Relaxed structures: AgSbS2

In AgSbS2, one Sb atom in 8 was replaced by P or Pb. All runs used one cell of 32 atoms, in which the atoms and the lattice relaxed.

AgSbS2 (Pnma), relaxed in r2SCAN:
{"group": "Pnma", "cell": {"a": 6.29, "b": 3.887, "c": 15.652}, "sites": [["Ag", "4c", 0.2272, 0.25, 0.1764], ["S", "4c", 0.1338, 0.25, 0.5817], ["S", "4c", 0.1788, 0.75, 0.8334], ["Sb", "4c", 0.25, 0.75, 0.4394]]}

AgSbS2 (Pnma), relaxed in r2SCAN+rVV10+SOC:
{"group": "Pnma", "cell": {"a": 6.197, "b": 3.859, "c": 15.555}, "sites": [["Ag", "4c", 0.2363, 0.25, 0.1782], ["S", "4c", 0.1313, 0.25, 0.5815], ["S", "4c", 0.1736, 0.75, 0.8348], ["Sb", "4c", 0.2419, 0.25, 0.9423]]}

AgSbS2 (Pnma), relaxed in r2SCAN50+SOC:
{"group": "Pnma", "cell": {"a": 6.242, "b": 3.847, "c": 15.846}, "sites": [["Ag", "4c", 0.236, 0.75, 0.1774], ["S", "4c", 0.1259, 0.75, 0.5814], ["S", "4c", 0.178, 0.25, 0.8358], ["Sb", "4c", 0.2487, 0.75, 0.9371]]}

P substituting for Sb in AgSbS2 (Pnma), 1 in 8, relaxed in r2SCAN:
32
Lattice="-6.2537 3.8604 0.0369 6.2537 3.8604 -0.0369 0.0877 -3.8604 -15.6549" pbc="T T T"
Sb -4.608 0.965 -14.689
Sb 1.693 0.965 -14.69
S -2.174 0.965 -14.434
S 4.096 0.965 -14.314
S 1.235 -0.982 -13.041
S 1.235 2.912 -13.041
Ag -1.322 -0.879 -12.818
Ag -1.322 2.81 -12.818
Ag 1.796 -0.957 -10.564
Ag 1.796 2.887 -10.564
S -1.928 -0.753 -10.38
S -1.928 2.683 -10.38
P -1.444 0.965 -9.174
S 0.703 0.965 -9.233
S 0.886 4.826 -9.063
Sb 4.788 0.965 -8.516
Sb -4.686 2.889 -6.887
Sb 1.567 2.902 -6.924
S -0.85 -1.06 -6.566
S -0.85 2.99 -6.566
S 2.069 4.826 -5.282
Ag -1.647 0.965 -5.17
S 1.898 0.965 -5.21
Ag -1.811 4.826 -4.946
Ag 1.47 4.826 -2.833
S -1.134 0.965 -2.651
Ag 1.413 0.965 -2.723
S -1.078 4.826 -2.566
S -3.948 2.876 -1.254
S 2.306 2.915 -1.291
Sb 4.718 2.91 -0.965
Sb -1.536 2.881 -0.928

P substituting for Sb in AgSbS2 (Pnma), 1 in 8, relaxed in PBEsol:
32
Lattice="-6.1427 3.8258 0.058 6.1427 3.8258 -0.058 0.1413 -3.8258 -15.2661" pbc="T T T"
Sb -4.535 0.956 -14.362
Sb 1.651 0.956 -14.392
S -2.077 0.956 -14.07
S 4.084 0.956 -13.994
S 1.252 -0.97 -12.703
S 1.252 2.883 -12.703
Ag -1.241 -0.885 -12.529
Ag -1.241 2.798 -12.529
Ag 1.798 -0.971 -10.274
Ag 1.798 2.884 -10.274
S -1.865 -0.755 -10.138
S -1.865 2.668 -10.138
S 0.765 0.956 -8.991
P -1.392 0.956 -8.894
S 0.906 4.782 -8.843
Sb 4.659 0.956 -8.343
Sb 1.613 2.871 -6.777
Sb -4.529 2.868 -6.719
S -0.826 -1.009 -6.426
S -0.826 2.922 -6.426
Ag -1.605 0.956 -5.055
S 2.057 4.782 -5.109
S 1.933 0.956 -5.045
Ag -1.708 4.782 -4.9
Ag 1.413 4.782 -2.724
S -1.106 0.956 -2.588
Ag 1.382 0.956 -2.626
S -1.073 4.782 -2.521
S -3.896 2.847 -1.183
S 2.247 2.891 -1.241
Sb 4.689 2.883 -0.899
Sb -1.453 2.856 -0.841

P substituting for Sb in AgSbS2 (Pnma), 1 in 8, relaxed in r2SCAN+rVV10+SOC:
32
Lattice="-6.1617 3.8327 0.0406 6.1617 3.8327 -0.0406 0.0962 -3.8327 -15.5658" pbc="T T T"
Sb 1.635 0.958 -14.655
Sb -4.565 0.958 -14.649
S -2.134 0.958 -14.349
S 4.037 0.958 -14.241
S 1.205 -0.975 -12.993
S 1.205 2.891 -12.993
Ag -1.333 -0.876 -12.714
Ag -1.333 2.792 -12.714
Ag 1.702 -0.933 -10.532
Ag 1.702 2.849 -10.532
S -1.942 -0.757 -10.3
S -1.942 2.674 -10.3
S 0.667 0.958 -9.152
P -1.482 0.958 -9.084
S 0.85 4.791 -9.032
Sb 4.665 0.958 -8.446
Sb -4.57 2.865 -6.883
Sb 1.591 2.884 -6.924
S -0.824 -1.042 -6.529
S -0.824 2.959 -6.529
S 2.07 4.791 -5.269
S 1.903 0.958 -5.206
Ag -1.566 0.958 -5.101
Ag -1.721 4.791 -4.899
Ag 1.502 4.791 -2.841
Ag 1.464 0.958 -2.739
S -1.077 0.958 -2.609
S -1.028 4.791 -2.528
S 2.296 2.896 -1.278
S -3.866 2.853 -1.238
Sb -1.454 2.86 -0.876
Sb 4.708 2.89 -0.916

P substituting for Sb in AgSbS2 (Pnma), 1 in 8, relaxed in r2SCAN50+SOC:
32
Lattice="-6.2011 3.8274 0.0243 6.2011 3.8274 -0.0243 0.0546 -3.8274 -15.7891" pbc="T T T"
Sb -4.614 0.957 -14.785
Sb 1.637 0.957 -14.783
S -2.241 0.957 -14.571
S 3.981 0.957 -14.438
S 1.178 -0.972 -13.191
S 1.178 2.886 -13.191
Ag -1.418 -0.86 -12.898
Ag -1.418 2.774 -12.898
Ag 1.719 -0.918 -10.673
Ag 1.719 2.832 -10.673
S -1.939 -0.743 -10.419
S -1.939 2.657 -10.419
S 0.621 0.957 -9.262
P -1.493 0.957 -9.245
S 0.827 4.784 -9.118
Sb 4.747 0.957 -8.533
Sb -4.647 2.86 -6.97
Sb 1.554 2.881 -6.995
S -0.818 -1.071 -6.649
S -0.817 2.985 -6.649
S 2.032 4.784 -5.395
S 1.849 0.957 -5.33
Ag -1.614 0.957 -5.193
Ag -1.786 4.784 -4.947
Ag 1.536 4.784 -2.877
Ag 1.487 0.957 -2.775
S -1.092 0.957 -2.636
S -1.043 4.784 -2.557
S -3.853 2.85 -1.281
S 2.348 2.891 -1.305
Sb -1.504 2.855 -0.973
Sb 4.697 2.886 -0.997

Pb substituting for Sb in AgSbS2 (Pnma), 1 in 8, relaxed in r2SCAN:
32
Lattice="-6.3162 3.8916 -0.0648 6.3162 3.8916 0.0648 -0.1595 -3.8916 -15.7072" pbc="T T T"
Sb -4.768 0.973 -14.79
Sb 1.476 0.973 -14.733
S 3.906 0.973 -14.48
S -2.366 0.973 -14.435
S 1.056 -0.958 -13.077
S 1.056 2.904 -13.077
Ag -1.5 -1.058 -13.007
Ag -1.5 3.004 -13.007
S -2.164 -1.037 -10.601
Ag 1.592 -0.846 -10.57
Ag 1.593 2.792 -10.57
S -2.164 2.982 -10.601
S 0.722 4.864 -9.206
S 0.755 0.973 -8.954
Sb 4.554 0.973 -8.995
Pb -1.946 0.973 -8.608
Sb -4.998 2.944 -6.974
Sb 1.318 2.893 -6.909
S -1.025 -0.962 -6.418
S -1.025 2.908 -6.418
S 1.939 0.973 -5.287
S 1.885 4.864 -5.237
Ag -1.882 4.864 -5.003
Ag -1.957 0.973 -4.949
Ag 1.536 0.973 -2.793
S -1.011 4.864 -2.653
Ag 1.55 4.864 -2.745
S -1.016 0.973 -2.635
S -3.901 2.94 -1.371
S 2.415 2.897 -1.307
Sb -1.498 2.922 -0.986
Sb 4.818 2.916 -0.921

Pb substituting for Sb in AgSbS2 (Pnma), 1 in 8, relaxed in PBEsol:
32
Lattice="-6.2264 3.8454 -0.0032 6.2264 3.8454 0.0032 -0.0077 -3.8454 -15.329" pbc="T T T"
Sb -4.664 0.961 -14.455
Sb 1.499 0.961 -14.456
S 3.955 0.961 -14.158
S -2.227 0.961 -14.076
S 1.132 -0.948 -12.753
S 1.132 2.871 -12.753
Ag -1.35 -1.026 -12.705
Ag -1.35 2.949 -12.705
S -2.094 -1.026 -10.365
S -2.094 2.949 -10.365
Ag 1.635 -0.822 -10.29
Ag 1.635 2.744 -10.29
S 0.808 4.807 -9.003
S 0.794 0.961 -8.756
Sb 4.558 0.961 -8.776
Pb -1.893 0.961 -8.428
Sb -4.664 2.899 -6.759
Sb 1.563 2.869 -6.756
S -0.829 -0.981 -6.288
S -0.829 2.904 -6.288
S 2.072 0.961 -5.081
S 2.065 4.807 -5.05
Ag -1.678 0.961 -4.991
Ag -1.673 4.807 -4.976
Ag 1.417 0.961 -2.688
Ag 1.439 4.807 -2.658
S -1.069 0.961 -2.571
S -1.051 4.807 -2.568
S -3.924 2.901 -1.252
S 2.303 2.867 -1.249
Sb -1.485 2.885 -0.877
Sb 4.742 2.883 -0.873

Pb substituting for Sb in AgSbS2 (Pnma), 1 in 8, relaxed in r2SCAN+rVV10+SOC:
32
Lattice="-6.1616 3.8665 -0.1449 6.1616 3.8665 0.1449 -0.3555 -3.8665 -15.6337" pbc="T T T"
Sb -4.851 0.967 -14.835
Sb 1.236 0.967 -14.7
S -2.45 0.967 -14.415
S 3.667 0.967 -14.381
S 0.84 -0.952 -13.038
S 0.84 2.886 -13.038
Ag -1.717 -1.064 -12.921
Ag -1.717 2.997 -12.921
Ag 1.291 -0.856 -10.552
Ag 1.291 2.79 -10.552
S -2.315 -1.018 -10.523
S -2.315 2.951 -10.523
S 0.499 4.833 -9.133
S 0.532 0.967 -8.92
Sb 4.182 0.967 -8.822
Pb -2.136 0.967 -8.519
Sb -4.993 2.922 -7.078
Sb 1.169 2.878 -6.933
S -1.175 2.904 -6.385
S 4.987 2.896 -6.24
S 1.75 0.967 -5.313
S 1.715 4.833 -5.266
Ag -2.011 0.967 -4.816
Ag -1.963 4.833 -4.847
Ag 1.758 0.967 -2.825
Ag 1.759 4.833 -2.789
S -0.845 0.967 -2.634
S -0.84 4.833 -2.641
S -3.708 2.918 -1.397
S 2.454 2.882 -1.252
Sb -1.311 2.9 -0.963
Sb 4.85 2.899 -0.818
